Relaxed structures: ScInN2

One point defect at a time was put into ScInN2: In vacancy (site 1 of 3); In vacancy (site 2 of 3). The perfect cell has 48 atoms. Its lattice was held, and the atoms relaxed.

ScInN2 (P4mm), relaxed in r2SCAN:
{"group": "P4mm", "cell": {"a": 3.236, "c": 13.78}, "sites": [["In", "1a", 0, 0, 0.4973], ["In", "1b", 0.5, 0.5, 0.0021], ["In", "1b", 0.5, 0.5, 0.6669], ["N", "1a", 0, 0, 0.0014], ["N", "1a", 0, 0, 0.3276], ["N", "1a", 0, 0, 0.6678], ["N", "1b", 0.5, 0.5, 0.1714], ["N", "1b", 0.5, 0.5, 0.497], ["N", "1b", 0.5, 0.5, 0.8347], ["Sc", "1a", 0, 0, 0.168], ["Sc", "1a", 0, 0, 0.8348], ["Sc", "1b", 0.5, 0.5, 0.3308]]}

A neutral In vacancy (site 1 of 3) in ScInN2 (P4mm), 48-atom cell, spin-polarized, relaxed in r2SCAN:
{"group": "I4mm", "cell": {"a": 6.472, "c": 27.56}, "sites": [["In", "2a", 0, 0, 0.1658], ["In", "2a", 0, 0, 0.6662], ["In", "2a", 0, 0, 0.9983], ["In", "4b", 0, 0.5, 0.1655], ["In", "4b", 0, 0.5, 0.4989], ["In", "8c", 0.2498, 0.2498, 0.7517], ["N", "2a", 0, 0, 0.0845], ["N", "2a", 0, 0, 0.2505], ["N", "2a", 0, 0, 0.4115], ["N", "2a", 0, 0, 0.5853], ["N", "2a", 0, 0, 0.7506], ["N", "2a", 0, 0, 0.9134], ["N", "4b", 0, 0.5, 0.0823], ["N", "4b", 0, 0.5, 0.2513], ["N", "4b", 0, 0.5, 0.4148], ["N", "8c", 0.2385, 0.2385, 0.9995], ["N", "8c", 0.2494, 0.2494, 0.1668], ["N", "8c", 0.2497, 0.2497, 0.836], ["Sc", "2a", 0, 0, 0.335], ["Sc", "2a", 0, 0, 0.8367], ["Sc", "4b", 0, 0.5, 0.3355], ["Sc", "8c", 0.2447, 0.2447, 0.4183], ["Sc", "8c", 0.2454, 0.2454, 0.5794]]}

A neutral In vacancy (site 1 of 3) in ScInN2 (P4mm), 48-atom cell, spin-polarized, relaxed in PBEsol (doubtful):
{"group": "I4mm", "cell": {"a": 6.445, "c": 27.458}, "sites": [["In", "2a", 0, 0, 0.1654], ["In", "2a", 0, 0, 0.6661], ["In", "2a", 0, 0, 0.9985], ["In", "4b", 0, 0.5, 0.1656], ["In", "4b", 0, 0.5, 0.4986], ["In", "8c", 0.2498, 0.2498, 0.7519], ["N", "2a", 0, 0, 0.0848], ["N", "2a", 0, 0, 0.2509], ["N", "2a", 0, 0, 0.4116], ["N", "2a", 0, 0, 0.5848], ["N", "2a", 0, 0, 0.7508], ["N", "2a", 0, 0, 0.9126], ["N", "4b", 0, 0.5, 0.0824], ["N", "4b", 0, 0.5, 0.2516], ["N", "4b", 0, 0.5, 0.4143], ["N", "8c", 0.2381, 0.2381, 0.9993], ["N", "8c", 0.2499, 0.2499, 0.167], ["N", "8c", 0.2499, 0.2499, 0.8364], ["Sc", "2a", 0, 0, 0.335], ["Sc", "2a", 0, 0, 0.8367], ["Sc", "4b", 0, 0.5, 0.3355], ["Sc", "8c", 0.2453, 0.2453, 0.4178], ["Sc", "8c", 0.2466, 0.2466, 0.5796]]}

A neutral In vacancy (site 2 of 3) in ScInN2 (P4mm), 48-atom cell, relaxed in r2SCAN:
{"group": "I4mm", "cell": {"a": 6.472, "c": 27.56}, "sites": [["In", "2a", 0, 0, 0.0018], ["In", "4b", 0, 0.5, 0.0019], ["In", "8c", 0.2453, 0.2453, 0.4185], ["In", "8c", 0.2499, 0.2499, 0.749], ["N", "2a", 0, 0, 0.0875], ["N", "2a", 0, 0, 0.2485], ["N", "2a", 0, 0, 0.4103], ["N", "2a", 0, 0, 0.5892], ["N", "2a", 0, 0, 0.7494], ["N", "2a", 0, 0, 0.9137], ["N", "4b", 0, 0.5, 0.086], ["N", "4b", 0, 0.5, 0.2494], ["N", "4b", 0, 0.5, 0.4165], ["N", "8c", 0.237, 0.237, 0.0014], ["N", "8c", 0.2497, 0.2497, 0.8324], ["N", "8c", 0.2499, 0.2499, 0.1645], ["Sc", "2a", 0, 0, 0.1647], ["Sc", "2a", 0, 0, 0.332], ["Sc", "2a", 0, 0, 0.6663], ["Sc", "2a", 0, 0, 0.834], ["Sc", "4b", 0, 0.5, 0.1657], ["Sc", "4b", 0, 0.5, 0.3328], ["Sc", "8c", 0.245, 0.245, 0.5833]]}

A neutral In vacancy (site 2 of 3) in ScInN2 (P4mm), 48-atom cell, relaxed in PBEsol:
{"group": "I4mm", "cell": {"a": 6.445, "c": 27.458}, "sites": [["In", "2a", 0, 0, 0.002], ["In", "4b", 0, 0.5, 0.0022], ["In", "8c", 0.2454, 0.2454, 0.4185], ["In", "8c", 0.2499, 0.2499, 0.7489], ["N", "2a", 0, 0, 0.0878], ["N", "2a", 0, 0, 0.2484], ["N", "2a", 0, 0, 0.4101], ["N", "2a", 0, 0, 0.5892], ["N", "2a", 0, 0, 0.7493], ["N", "2a", 0, 0, 0.9136], ["N", "4b", 0, 0.5, 0.0865], ["N", "4b", 0, 0.5, 0.2493], ["N", "4b", 0, 0.5, 0.4163], ["N", "8c", 0.2377, 0.2377, 0.0016], ["N", "8c", 0.2496, 0.2496, 0.8324], ["N", "8c", 0.2499, 0.2499, 0.1642], ["Sc", "2a", 0, 0, 0.1646], ["Sc", "2a", 0, 0, 0.3317], ["Sc", "2a", 0, 0, 0.6662], ["Sc", "2a", 0, 0, 0.8339], ["Sc", "4b", 0, 0.5, 0.1656], ["Sc", "4b", 0, 0.5, 0.3327], ["Sc", "8c", 0.2451, 0.2451, 0.5835]]}
